Relaxed structures: LuTaO4

In LuTaO4, every Lu atom was replaced by Al or La. Each began in the structure of LuTaO4, and the atoms and the lattice relaxed within its symmetry.

LuTaO4 (P-4m2), unstable to distortion according to a learned potential, relaxed in PBEsol (VASP):
{"group": "P-4m2", "cell": {"a": 3.538, "c": 5.297}, "sites": [["Lu", "1c", 0.5, 0.5, 0.5], ["O", "2g", 0, 0.5, 0.273], ["O", "2g", 0, 0.5, 0.8208], ["Ta", "1a", 0, 0, 0]]}

LaTaO4 (P-4m2), held on the lattice of LuTaO4, relaxed in PBEsol (VASP):
{"group": "P-4m2", "cell": {"a": 3.538, "c": 5.297}, "sites": [["La", "1c", 0.5, 0.5, 0.5], ["O", "2g", 0, 0.5, 0.2152], ["O", "2g", 0, 0.5, 0.7855], ["Ta", "1a", 0, 0, 0]]}
